Crystal record: Ru2Co4NiPt (P2)

This crystal was derived from RuCo2Pt (P2/m; itself made from Co by substitution) by making a 2 + 2 superlattice of Pt and Ni (010) planes ({11-20} on the underlying hexagonal axes).

How was it computed?
We optimised the atoms and lattice with plane-wave PBE in VASP, keeping the symmetry. We then ran all-electron LDA (VWN) (FLEUR) on the result. For comparison we relaxed it with the machine-learned potential PET-OMat-S.

Computing times, on virtual CPUs of a shared server
Method | k-points | One run
PBE (VASP) | 7×6×4 | not given
LDA (VWN) (FLEUR) | 7×6×4 | 1.7 h on 8 CPUs
PET-OMat-S | n/a | under 1 s on 1 CPU
One run is the wall time to compute the 16-atom cell from scratch, at fixed geometry with those k-points, plus any analysis of its bands, orbitals and charges, which differs between methods.

The spins were started parallel, and another order may lie lower. The k-mesh alone can make changes of about 3% in the density of states, so its trend here is hardly resolved.

What does the calculation predict?
Method | Formation energy (eV/atom) | Spin moment per atom (μB) | Volume per atom (Å³) | Bulk modulus (GPa)
PBE | 0.118 | 0.88 | 12.33 | n/a
PET-OMat-S | 0.117 | n/a | 12.32 | 193
LDA (VWN) | n/a | 0.77 | n/a | n/a

It has no band gap in PBE, and the states at the Fermi level are mainly Co d and Ru d.

What is known of its stability?
At 0 K, PET-OMat-S finds no imaginary vibration in a supercell of 64 atoms. In PBE it is unstable against its elements.

Where are the atoms?
The crystal is monoclinic (P2). Its primitive cell in POSCAR format:
Ru2Co4NiPt
1.0
-0.7669 4.4297 0
0 0 5.1536
8.6349 0.033 0
Co Ru Ni Pt
8 4 2 2
Direct
0 0.0001 0
0 0.4991 0
0.7562 0.2466 0.7591
0.7561 0.7527 0.7618
0.2438 0.2466 0.2409
0.2439 0.7527 0.2382
0.5 0.2513 0
0.5 0.7509 0
0.2577 0.0052 0.7582
0.2535 0.498 0.7608
0.7423 0.0052 0.2418
0.7465 0.498 0.2392
0.5 0.9989 0.5
0 0.2487 0.5
0.5 0.4865 0.5
0 0.7595 0.5